Ga3Al2Bi5 (C2)

Ga3Al2Bi5 was built from Ga3Al2Sb5 (C2; itself made from GaSb by substitution) by replacing Sb by Bi.

Method
We optimised the atoms and lattice with plane-wave r2SCAN, keeping the symmetry. For comparison we relaxed it with PBEsol and the machine-learned potential PET-OMat-S.

Computing times, on virtual CPUs of a shared AMD EPYC server
Method | k-points | One run
r2SCAN | 6×6×6 | 2.1 min on 2 CPUs
PBEsol | 6×6×6 | 2.1 min on 1 CPU
r2SCAN+D4 | 6×6×6 | 2.1 min on 1 CPU
HSE06 | 6×6×6 | 1.8 min on 12 CPUs
PET-OMat-S | n/a | under 1 s on 1 CPU
One run is the wall time to compute the 10-atom cell from scratch, at fixed geometry with those k-points, plus any analysis of its bands, orbitals and charges, which differs between methods.

The density of states is a broadened average over interpolated bands, and can be 20% or more from the value at the Fermi level itself.

Structure
The crystal is monoclinic (C2). Its primitive cell in extended XYZ format, in Å:
10
Lattice="7.1123 -3.1798 0.0003 7.1123 3.1798 0.0003 -7.112 0 7.1111" pbc="T T T"
Al 2.131 2.541 6.4
Al 4.981 2.541 0.712
Ga 7.824 -0.635 2.141
Ga 3.556 -0.632 3.556
Ga -0.711 -0.635 4.971
Bi 7.112 0.94 0
Bi 2.84 0.954 1.428
Bi 5.69 -2.219 2.849
Bi 1.422 -2.219 4.263
Bi 4.272 0.954 5.684

Properties
Property | Method and value
Formation energy (eV/atom) | r2SCAN gives −0.012, PBEsol gives 0.078, PET-OMat-S gives 0.071
Volume per atom (Å³) | r2SCAN gives 32.17, PBEsol gives 31.87, PET-OMat-S gives 33.81
Bulk modulus (GPa) | PET-OMat-S gives 36
Density of states within 0.4 eV of E_F (states/eV per atom) | r2SCAN gives 0.05, PBEsol gives 0.08

It has no band gap in r2SCAN. It has none in HSE06 either.

Stability
At 0 K, r2SCAN finds no imaginary vibration at the zone centre.